Relaxed structures: In3Al2P5

Films of In3Al2P5 with (100) faces were cut to different thicknesses. Each has the bulk's composition, and bare surfaces. Indices refer to the conventional cell of the ordered crystal (I-4m2). On the cubic axes of the simpler crystal in which Al and In aren't told apart, (100) is of the type {110}. The in-plane lattice was held at the bulk's, and all atoms relaxed.

The (100) surface of In3Al2P5 (I-4m2), 4.0 Å film, relaxed in PBEsol (Quantum ESPRESSO):
20
Lattice="4.0349 0 0 0 28.5431 0 0 0 15.0194" pbc="T T F"
P 0 6.881 6.149
P 0 18.776 6.252
P 0 23.572 6.323
P 0 1.387 6.366
P 0 12.462 6.366
Al 2.017 6.126 7.14
In 2.017 17.663 7.195
In 2.017 0.261 7.286
In 2.017 11.376 7.332
Al 2.017 22.804 7.297
Al 0 8.532 7.723
In 0 14.532 7.733
In 0 25.648 7.687
In 0 3.391 7.825
Al 0 20.397 7.879
P 2.017 9.301 8.696
P 2.017 15.659 8.653
P 2.017 26.734 8.653
P 2.017 4.505 8.767
P 2.017 21.152 8.87

The (100) surface of In3Al2P5 (I-4m2), 6.1 Å film, relaxed in PBEsol (Quantum ESPRESSO):
30
Lattice="4.0349 0 0 0 28.5431 0 0 0 17.0388" pbc="T T F"
P 0 1.535 6.211
P 0 12.793 6.21
P 0 24.009 6.269
P 0 7.126 6.395
P 0 18.846 6.354
In 2.017 0.198 6.807
In 2.017 11.457 6.805
Al 2.017 6.035 6.938
In 2.017 17.486 6.864
Al 2.017 22.943 6.886
In 0 2.716 8.519
P 2.017 4.287 8.519
Al 0 8.238 8.519
P 2.017 9.568 8.519
In 0 13.979 8.519
P 2.017 15.549 8.519
Al 0 19.888 8.519
P 2.017 21.233 8.519
In 0 25.292 8.519
P 2.017 26.859 8.519
Al 2.017 6.035 10.101
In 2.017 0.198 10.231
In 2.017 11.457 10.234
In 2.017 17.486 10.175
Al 2.017 22.943 10.153
P 0 7.126 10.643
P 0 18.846 10.685
P 0 1.535 10.827
P 0 12.793 10.828
P 0 24.009 10.77

The (100) surface of In3Al2P5 (I-4m2), 8.1 Å film, relaxed in PBEsol (Quantum ESPRESSO):
40
Lattice="4.0349 0 0 0 28.5431 0 0 0 19.0582" pbc="T T F"
P 0 1.564 6.199
P 0 12.747 6.151
P 0 23.976 6.224
P 0 18.861 6.321
P 0 7.123 6.455
In 2.017 0.292 6.937
In 2.017 11.492 6.912
In 2.017 17.568 6.99
Al 2.017 22.975 6.954
Al 2.017 6.104 7.124
In 0 14.081 8.319
In 0 25.404 8.334
In 0 2.837 8.402
Al 0 19.979 8.395
Al 0 8.344 8.47
P 2.017 15.605 8.537
P 2.017 9.636 8.594
P 2.017 21.288 8.575
P 2.017 26.926 8.557
P 2.017 4.359 8.666
P 0 18.63 10.392
P 0 1.333 10.522
P 0 7.017 10.483
P 0 12.654 10.501
P 0 23.908 10.464
Al 2.017 22.615 10.589
Al 2.017 5.707 10.663
In 2.017 11.132 10.724
In 2.017 17.108 10.656
In 2.017 28.353 10.739
Al 0 20.375 11.935
In 0 3.297 12.069
Al 0 8.703 12.104
In 0 14.564 12.121
In 0 25.763 12.146
P 2.017 21.394 12.603
P 2.017 4.59 12.737
P 2.017 9.705 12.835
P 2.017 15.836 12.859
P 2.017 27.018 12.907
